Relaxed structures: Sc2Y

Films of Sc2Y with (11-20) faces were cut to different thicknesses. Each has the bulk's composition, and bare surfaces. The in-plane lattice was held at the bulk's, and all atoms relaxed.

The (11-20) surface of Sc2Y (R-3m), 5.0 Å film, relaxed in PBEsol (Quantum ESPRESSO):
9
Lattice="8.1914 -0.0005 0 -1.3678 5.6349 0 0 0 16.3494" pbc="T T F"
Y -0.684 2.817 6.427
Sc 2.62 0.864 6.645
Sc 4.204 4.77 6.645
Y 0 0 8.175
Sc 4.949 2.027 8.175
Sc 1.875 3.607 8.175
Sc 2.62 0.864 9.705
Sc 4.204 4.77 9.705
Y -0.684 2.817 9.922

The (11-20) surface of Sc2Y (R-3m), 6.7 Å film, relaxed in PBEsol (Quantum ESPRESSO):
12
Lattice="8.1914 -0.0005 0 -1.3678 5.6349 0 0 0 18.024" pbc="T T F"
Y -0.684 2.817 6.396
Sc 2.517 1.406 6.606
Sc 4.307 4.229 6.606
Y 0 0 8.243
Sc 5.073 1.355 8.261
Sc 1.75 4.279 8.261
Sc 2.434 1.462 9.763
Y -0.684 2.817 9.781
Sc 4.389 4.173 9.763
Sc 4.991 1.411 11.418
Sc 1.833 4.223 11.418
Y 0 0 11.629

The (11-20) surface of Sc2Y (R-3m), 8.4 Å film, relaxed in PBEsol (Quantum ESPRESSO):
15
Lattice="8.1914 -0.0005 0 -1.3678 5.6349 0 0 0 19.6987" pbc="T T F"
Y -0.684 2.817 6.409
Sc 2.5 1.462 6.644
Sc 4.324 4.173 6.644
Y 0 0 8.167
Sc 5.087 1.326 8.235
Sc 1.737 4.308 8.235
Sc 2.433 1.517 9.849
Y -0.684 2.817 9.849
Sc 4.39 4.118 9.849
Y 0 0 11.531
Sc 5.087 1.326 11.464
Sc 1.737 4.308 11.464
Sc 2.5 1.462 13.054
Sc 4.324 4.173 13.054
Y -0.684 2.817 13.29
